Relaxed structures: Mg3Pt2Ga4

In Mg3Pt2Ga4, every Ga atom was replaced by Al or Sn. Each began in the structure of Mg3Pt2Ga4, and the atoms and the lattice relaxed within its symmetry.

Mg3Pt2Ga4 (C2/m), relaxed in PBEsol (VASP):
{"group": "C2/m", "cell": {"a": 9.705, "b": 4.338, "c": 8.165, "beta": 119.65}, "sites": [["Ga", "4i", 0.0898, 0, 0.421], ["Ga", "4i", 0.1887, 0.5, 0.0257], ["Mg", "2a", 0, 0, 0], ["Mg", "4i", 0.1626, 0.5, 0.6719], ["Pt", "4i", 0.1102, 0.5, 0.2757]]}

Mg3Pt2Ga4 (C2/m), relaxed in BEEF-vdW (VASP):
{"group": "C2/m", "cell": {"a": 9.88, "b": 4.436, "c": 8.274, "beta": 119.68}, "sites": [["Ga", "4i", 0.0848, 0, 0.4163], ["Ga", "4i", 0.1909, 0.5, 0.0278], ["Mg", "2a", 0, 0, 0], ["Mg", "4i", 0.1639, 0.5, 0.6701], ["Pt", "4i", 0.1096, 0.5, 0.2763]]}

Mg3Pt2Al4 (C2/m), relaxed in PBEsol (VASP):
{"group": "C2/m", "cell": {"a": 9.689, "b": 4.388, "c": 8.285, "beta": 120.48}, "sites": [["Al", "4i", 0.0998, 0, 0.4234], ["Al", "4i", 0.1851, 0.5, 0.0285], ["Mg", "2a", 0, 0, 0], ["Mg", "4i", 0.1582, 0.5, 0.6756], ["Pt", "4i", 0.1101, 0.5, 0.2755]]}

Mg3Pt2Al4 (C2/m), relaxed in BEEF-vdW (VASP):
{"group": "C2/m", "cell": {"a": 9.773, "b": 4.425, "c": 8.366, "beta": 120.42}, "sites": [["Al", "4i", 0.0965, 0, 0.4227], ["Al", "4i", 0.1885, 0.5, 0.0302], ["Mg", "2a", 0, 0, 0], ["Mg", "4i", 0.1589, 0.5, 0.6753], ["Pt", "4i", 0.1105, 0.5, 0.2756]]}

Mg3Pt2Sn4 (C2/m), unstable to distortion according to a learned potential, relaxed in PBEsol (VASP):
{"group": "C2/m", "cell": {"a": 10.092, "b": 4.983, "c": 8.481, "beta": 119.29}, "sites": [["Mg", "2a", 0, 0, 0], ["Mg", "4i", 0.1516, 0.5, 0.665], ["Pt", "4i", 0.1017, 0.5, 0.2907], ["Sn", "4i", 0.0984, 0, 0.4175], ["Sn", "4i", 0.1824, 0.5, 0.0289]]}

Mg3Pt2Sn4 (C2/m), unstable to distortion according to a learned potential, relaxed in BEEF-vdW (VASP):
{"group": "C2/m", "cell": {"a": 10.472, "b": 5.169, "c": 8.571, "beta": 121.0}, "sites": [["Mg", "2a", 0, 0, 0], ["Mg", "4i", 0.1537, 0.5, 0.6666], ["Pt", "4i", 0.0943, 0.5, 0.2957], ["Sn", "4i", 0.0966, 0, 0.4149], ["Sn", "4i", 0.1871, 0.5, 0.0408]]}

Mg3Pt2Al4 (C2/m), held on the lattice of Mg3Pt2Ga4, relaxed in r2SCAN (VASP):
{"group": "C2/m", "cell": {"a": 9.738, "b": 4.325, "c": 8.201, "beta": 119.35}, "sites": [["Al", "4i", 0.1037, 0, 0.4276], ["Al", "4i", 0.1837, 0.5, 0.0266], ["Mg", "2a", 0, 0, 0], ["Mg", "4i", 0.1574, 0.5, 0.6763], ["Pt", "4i", 0.1095, 0.5, 0.2749]]}

Mg3Pt2Al4 (C2/m), held on the lattice of Mg3Pt2Ga4, relaxed in PBEsol (VASP):
{"group": "C2/m", "cell": {"a": 9.708, "b": 4.338, "c": 8.163, "beta": 119.67}, "sites": [["Al", "4i", 0.0998, 0, 0.4246], ["Al", "4i", 0.1855, 0.5, 0.0283], ["Mg", "2a", 0, 0, 0], ["Mg", "4i", 0.1583, 0.5, 0.6752], ["Pt", "4i", 0.1094, 0.5, 0.2757]]}

Mg3Pt2Al4 (C2/m), held on the lattice of Mg3Pt2Ga4, relaxed in BEEF-vdW (VASP):
{"group": "C2/m", "cell": {"a": 9.88, "b": 4.437, "c": 8.272, "beta": 119.68}, "sites": [["Al", "4i", 0.0973, 0, 0.4236], ["Al", "4i", 0.1877, 0.5, 0.0298], ["Mg", "2a", 0, 0, 0], ["Mg", "4i", 0.1587, 0.5, 0.6743], ["Pt", "4i", 0.1097, 0.5, 0.2766]]}
